Relaxed structures: AuAg

The Ag and Au atoms of AuAg were arranged in different patterns on the sites that they share. All patterns used one cell of 8 atoms, and the atoms and the lattice relaxed.

AuAg (R-3m), relaxed in PBE (VASP):
{"group": "R-3m", "cell": {"a": 2.932, "c": 14.375}, "sites": [["Ag", "3b", 0, 0, 0.5], ["Au", "3a", 0, 0, 0]]}

AuAg (Imma), relaxed in PBE (VASP):
{"group": "Imma", "cell": {"a": 5.874, "b": 8.267, "c": 5.875}, "sites": [["Ag", "4a", 0, 0, 0], ["Ag", "4c", 0.25, 0.25, 0.25], ["Au", "4b", 0, 0, 0.5], ["Au", "4d", 0.25, 0.25, 0.75]]}

AuAg (Fd-3m), relaxed in PBE (VASP):
{"group": "Fd-3m", "origin": 2, "cell": {"a": 8.295}, "sites": [["Ag", "16d", 0, 0, 0.5], ["Au", "16c", 0, 0, 0]]}
